Monoclinic NaK2Rb2F5 from first principles

NaK2Rb2F5 was modelled from CsRb4F5 (C2/m) by replacing 50% of the Rb by K in an ordered pattern, then replacing Cs by Na.

Our DFT code relaxed the cell in r2SCAN, with our DFT code's soft PAW datasets, plane waves to 500 eV, Gaussian smearing of 0.02 eV. That geometry also served for the hybrid HSE06 (our DFT code). A copy was also relaxed with PBEsol (our DFT code).

Computing times, on virtual CPUs of a shared AMD EPYC server
Method | k-points | One run
r2SCAN (our DFT code) | 7×7×7 | 1.8 min on 1 CPU
PBEsol (our DFT code) | 7×7×7 | 52 s on 1 CPU
rMS-RPBEl (VASP) | 7×7×7 | not given
r2SCAN+SOC (our DFT code) | 7×7×7 | 2.3 min on 2 CPUs
HSE06 (our DFT code) | 4×4×4 | 39 s on 2 CPUs
DSH (our DFT code) | 4×4×4 | 78 s on 2 CPUs
HSE06+BSE (VASP) | 5×5×5 | not given
One run is the wall time to compute the 10-atom cell from scratch, at fixed geometry with those k-points, plus any analysis of its bands, orbitals and charges, which differs between methods. One run of DSH (our DFT code) leaves out the run for its permittivity. The time of a method with +BSE in its name includes its semilocal bands and screening, but not the run whose gap it borrows.

The crystal is monoclinic (C2/m). Its primitive cell in POSCAR format:
NaK2Rb2F5
1.0
0 -3.7633 0
3.0997 1.8816 5.3618
-6.206 1.8816 5.3784
F K Rb Na
5 2 2 1
Direct
0 0.5 0.5
0.8083 0.8796 0.737
0.1917 0.1204 0.263
0.591 0.2676 0.9144
0.409 0.7324 0.0856
0.8019 0.4166 0.1872
0.1981 0.5834 0.8128
0.6048 0.8148 0.3948
0.3952 0.1852 0.6052
0 0 0

Rb has 6 F at 2.68 to 2.91 Å; K has 6 F at 2.58 to 2.73 Å; Na has 6 F at 2.41 to 2.52 Å.

Property | r2SCAN | HSE06 | PBEsol
Band gap (eV) | 6.61 | 7.92 | 5.82
Formation energy (eV/atom) | −2.866 | n/a | −2.656
Volume per atom (Å³) | 18.80 | n/a | 18.76
Mean static permittivity | 7.6 | n/a | 9.4
Bulk modulus (GPa) | n/a | n/a | 30
Harmonic-mean electron mass (m_e) | 0.517 | n/a | 0.508

In r2SCAN the gap is direct; the valence edge is mainly F p. The hybrid DSH in our DFT code disagrees on the band gap, giving 12.11 eV. Excitons were added by the Bethe-Salpeter equation (HSE06+BSE, in VASP), on PBEsol bands moved rigidly to the gap of HSE06. In tests, such excitons' binding energies lay up to 35% above those of published calculations. The ions are held still. In a polar crystal their screening weakens the real binding, at times severalfold if it is well under 1 eV. The equation's k-mesh and limited bands can put its refractive index 5% off, or 10% near the absorption edge. HSE06's gap is often 1 to 3 eV too narrow in a wide-gap crystal, and about 1 eV in a thin film, which puts the excitons too low by as much, and an index up to 15% too high. In HSE06+BSE, the lowest direct exciton's binding energy is 1.47 eV, the lowest bright exciton's energy is 6.46 eV and the mean refractive index at 589 nm is 1.47. The binding energy counts from the smallest direct gap, and that exciton is dark or weak.

At 0 K, r2SCAN finds no imaginary vibration at the zone centre.